Relaxed structures: VSnAs2Cl2

Hydrostatic pressure was applied to VSnAs2Cl2. The atoms and the lattice relaxed at each pressure.

VSnAs2Cl2 (P2/m), at 0.5 GPa, spin-polarized, relaxed in rVV10:
{"group": "P2/m", "cell": {"a": 5.596, "b": 3.292, "c": 7.792, "beta": 109.49}, "sites": [["As", "2m", 0.1347, 0, 0.4052], ["Cl", "2n", 0.4927, 0.5, 0.1987], ["Sn", "1a", 0, 0, 0], ["V", "1h", 0.5, 0.5, 0.5]]}

VSnAs2Cl2 (P2/m), at 1 GPa, spin-polarized, relaxed in rVV10:
{"group": "P2/m", "cell": {"a": 5.575, "b": 3.277, "c": 7.771, "beta": 109.35}, "sites": [["As", "2m", 0.1342, 0, 0.4044], ["Cl", "2n", 0.4951, 0.5, 0.1989], ["Sn", "1a", 0, 0, 0], ["V", "1h", 0.5, 0.5, 0.5]]}

VSnAs2Cl2 (P2/m), at 1.5 GPa, spin-polarized, relaxed in rVV10:
{"group": "P2/m", "cell": {"a": 5.555, "b": 3.263, "c": 7.751, "beta": 109.24}, "sites": [["As", "2m", 0.1336, 0, 0.4036], ["Cl", "2n", 0.4971, 0.5, 0.199], ["Sn", "1a", 0, 0, 0], ["V", "1h", 0.5, 0.5, 0.5]]}

VSnAs2Cl2 (P2/m), at 2 GPa, spin-polarized, relaxed in rVV10:
{"group": "P2/m", "cell": {"a": 5.536, "b": 3.25, "c": 7.733, "beta": 109.14}, "sites": [["As", "2m", 0.133, 0, 0.4029], ["Cl", "2n", 0.4991, 0.5, 0.199], ["Sn", "1a", 0, 0, 0], ["V", "1h", 0.5, 0.5, 0.5]]}
